Relaxed structures: Mo7CrN8

The amount of F in Mo7CrN8 was varied, by putting it in place of one N atom (site 4 of 4) in cells of 48 and 16 atoms. In each cell the atoms and the lattice relaxed.

Mo7CrN8 (P3m1), relaxed in r2SCAN:
{"group": "P3m1", "cell": {"a": 5.706, "c": 5.576}, "sites": [["Cr", "1a", 0, 0, 0.482], ["Mo", "1a", 0, 0, 0.9861], ["Mo", "3d", 0.0271, 0.5136, 0.9936], ["Mo", "3d", 0.5145, 0.029, 0.4925], ["N", "1b", "1/3", "2/3", 0.7175], ["N", "1c", "2/3", "1/3", 0.217], ["N", "3d", 0.1643, 0.3286, 0.2552], ["N", "3d", 0.3274, 0.1637, 0.7425]]}

Mo7CrN8 (P3m1), relaxed in HSE06:
{"group": "P3m1", "cell": {"a": 5.663, "c": 5.545}, "sites": [["Cr", "1a", 0, 0, 0.4858], ["Mo", "1a", 0, 0, 0.9883], ["Mo", "3d", 0.0282, 0.5141, 0.9937], ["Mo", "3d", 0.5149, 0.0298, 0.493], ["N", "1b", "1/3", "2/3", 0.7186], ["N", "1c", "2/3", "1/3", 0.2184], ["N", "3d", 0.1653, 0.3305, 0.2529], ["N", "3d", 0.3283, 0.1641, 0.7413]]}

Mo7CrN8 (P3m1), relaxed in HSE12s:
{"group": "P3m1", "cell": {"a": 5.652, "c": 5.527}, "sites": [["Cr", "1a", 0, 0, 0.4871], ["Mo", "1a", 0, 0, 0.9893], ["Mo", "3d", 0.0283, 0.5142, 0.9937], ["Mo", "3d", 0.5153, 0.0306, 0.4931], ["N", "1b", "1/3", "2/3", 0.7182], ["N", "1c", "2/3", "1/3", 0.2184], ["N", "3d", 0.166, 0.3319, 0.2526], ["N", "3d", 0.3291, 0.1645, 0.741]]}

F substituting for N (site 4 of 4) in Mo7CrN8 (P3m1), 4.17% F, relaxed in r2SCAN:
{"group": "R3", "cell": {"a": 9.875, "c": 16.871}, "sites": [["Cr", "9b", 0.0014, 0.6709, 0.4939], ["F", "3a", 0, 0, 0.8904], ["Mo", "9b", 0.0004, 0.1781, 0.4979], ["Mo", "9b", 0.0013, 0.1912, 0.8263], ["Mo", "9b", 0.0036, 0.6671, 0.6616], ["Mo", "9b", 0.0045, 0.1571, 0.3315], ["Mo", "9b", 0.0052, 0.1798, 0.1662], ["Mo", "9b", 0.0062, 0.1638, 0.0025], ["Mo", "9b", 0.0063, 0.1593, 0.6638], ["N", "3a", 0, 0, 0.2403], ["N", "3a", 0, 0, 0.5743], ["N", "9b", 0.0016, 0.5021, 0.58], ["N", "9b", 0.0033, 0.3346, 0.0734], ["N", "9b", 0.1641, 0.8272, 0.2485], ["N", "9b", 0.1648, 0.6693, 0.4188], ["N", "9b", 0.1661, 0.6688, 0.085], ["N", "9b", 0.1664, 0.6707, 0.7534], ["N", "9b", 0.1694, 0.8282, 0.5802]]}

F substituting for N (site 4 of 4) in Mo7CrN8 (P3m1), 4.17% F, relaxed in PBEsol:
{"group": "R3", "cell": {"a": 9.777, "c": 16.836}, "sites": [["Cr", "9b", 0.0013, 0.6695, 0.1602], ["F", "3a", 0, 0, 0.5587], ["Mo", "9b", 0.0004, 0.1611, 0.3305], ["Mo", "9b", 0.0004, 0.1611, 0.9982], ["Mo", "9b", 0.0018, 0.1674, 0.6692], ["Mo", "9b", 0.0023, 0.6667, 0.3279], ["Mo", "9b", 0.0026, 0.1743, 0.8329], ["Mo", "9b", 0.1451, 0.4784, 0.1599], ["Mo", "9b", 0.1598, 0.492, 0.8312], ["N", "3a", 0, 0, 0.2433], ["N", "3a", 0, 0, 0.9097], ["N", "9b", 0.0002, 0.8313, 0.0842], ["N", "9b", 0.0002, 0.8309, 0.4182], ["N", "9b", 0.0033, 0.3346, 0.7426], ["N", "9b", 0.004, 0.5042, 0.2462], ["N", "9b", 0.1629, 0.8286, 0.9144], ["N", "9b", 0.1651, 0.6684, 0.4185], ["N", "9b", 0.1679, 0.8295, 0.2467]]}

F substituting for N (site 4 of 4) in Mo7CrN8 (P3m1), 4.17% F, relaxed in HSE06:
{"group": "R3", "cell": {"a": 9.798, "c": 16.767}, "sites": [["Cr", "9b", 0.0006, 0.6703, 0.1622], ["F", "3a", 0, 0, 0.5574], ["Mo", "9b", 0.0018, 0.1794, 0.1648], ["Mo", "9b", 0.0026, 0.1916, 0.4931], ["Mo", "9b", 0.003, 0.6671, 0.3295], ["Mo", "9b", 0.0058, 0.1803, 0.833], ["Mo", "9b", 0.0072, 0.1584, 0.9983], ["Mo", "9b", 0.0095, 0.161, 0.3303], ["Mo", "9b", 0.0095, 0.1659, 0.669], ["N", "3a", 0, 0, 0.2412], ["N", "3a", 0, 0, 0.9074], ["N", "9b", 0.0031, 0.334, 0.7406], ["N", "9b", 0.166, 0.8276, 0.9149], ["N", "9b", 0.1661, 0.832, 0.5797], ["N", "9b", 0.1669, 0.6714, 0.0845], ["N", "9b", 0.1678, 0.6706, 0.751], ["N", "9b", 0.1684, 0.6723, 0.419], ["N", "9b", 0.1699, 0.8276, 0.2463]]}

F substituting for N (site 4 of 4) in Mo7CrN8 (P3m1), 4.17% F, relaxed in HSE12s:
{"group": "R3", "cell": {"a": 9.776, "c": 16.72}, "sites": [["Cr", "9b", 0.0003, 0.6694, 0.1624], ["F", "3a", 0, 0, 0.5571], ["Mo", "9b", 0.0009, 0.1913, 0.4931], ["Mo", "9b", 0.0029, 0.667, 0.3297], ["Mo", "9b", 0.0035, 0.1794, 0.833], ["Mo", "9b", 0.0065, 0.1579, 0.9984], ["Mo", "9b", 0.0085, 0.1604, 0.3303], ["Mo", "9b", 0.009, 0.1652, 0.6689], ["Mo", "9b", 0.1545, 0.4874, 0.8315], ["N", "3a", 0, 0, 0.2409], ["N", "3a", 0, 0, 0.9074], ["N", "9b", 0.0006, 0.5007, 0.2463], ["N", "9b", 0.0033, 0.3335, 0.7406], ["N", "9b", 0.1658, 0.8289, 0.9149], ["N", "9b", 0.1672, 0.6705, 0.0845], ["N", "9b", 0.1679, 0.6697, 0.7508], ["N", "9b", 0.1686, 0.6712, 0.4189], ["N", "9b", 0.1696, 0.8291, 0.2462]]}

F substituting for N (site 4 of 4) in Mo7CrN8 (P3m1), 12.5% F, relaxed in r2SCAN:
{"group": "P3m1", "cell": {"a": 5.694, "c": 5.74}, "sites": [["Cr", "1b", "1/3", "2/3", 0.516], ["F", "1a", 0, 0, 0.3203], ["Mo", "1b", "1/3", "2/3", 0.0164], ["Mo", "3d", 0.3405, 0.1702, 0.9905], ["Mo", "3d", 0.3691, 0.1845, 0.5127], ["N", "1c", "2/3", "1/3", 0.7682], ["N", "3d", 0.0033, 0.5016, 0.2624], ["N", "3d", 0.169, 0.338, 0.7428]]}

F substituting for N (site 4 of 4) in Mo7CrN8 (P3m1), 12.5% F, relaxed in PBEsol:
{"group": "P3m1", "cell": {"a": 5.655, "c": 5.704}, "sites": [["Cr", "1b", "1/3", "2/3", 0.5179], ["F", "1a", 0, 0, 0.3116], ["Mo", "1b", "1/3", "2/3", 0.0177], ["Mo", "3d", 0.3426, 0.1713, 0.9911], ["Mo", "3d", 0.365, 0.1825, 0.513], ["N", "1c", "2/3", "1/3", 0.7664], ["N", "3d", 0.0032, 0.5016, 0.2612], ["N", "3d", 0.1693, 0.3387, 0.7455]]}

F substituting for N (site 4 of 4) in Mo7CrN8 (P3m1), 12.5% F, relaxed in HSE06:
{"group": "P3m1", "cell": {"a": 5.655, "c": 5.704}, "sites": [["Cr", "1c", "2/3", "1/3", 0.4877], ["F", "1a", 0, 0, 0.6785], ["Mo", "1c", "2/3", "1/3", 0.9868], ["Mo", "3d", 0.1716, 0.3433, 0.0103], ["Mo", "3d", 0.1847, 0.3693, 0.4878], ["N", "1b", "1/3", "2/3", 0.2341], ["N", "3d", 0.3367, 0.1684, 0.2543], ["N", "3d", 0.5011, 0.0021, 0.7365]]}

F substituting for N (site 4 of 4) in Mo7CrN8 (P3m1), 12.5% F, relaxed in HSE12s:
{"group": "P3m1", "cell": {"a": 5.644, "c": 5.677}, "sites": [["Cr", "1b", "1/3", "2/3", 0.5122], ["F", "1a", 0, 0, 0.3175], ["Mo", "1b", "1/3", "2/3", 0.0126], ["Mo", "3d", 0.3416, 0.1708, 0.9905], ["Mo", "3d", 0.3694, 0.1847, 0.5126], ["N", "1c", "2/3", "1/3", 0.767], ["N", "3d", 0.0013, 0.5007, 0.2637], ["N", "3d", 0.1677, 0.3353, 0.7454]]}
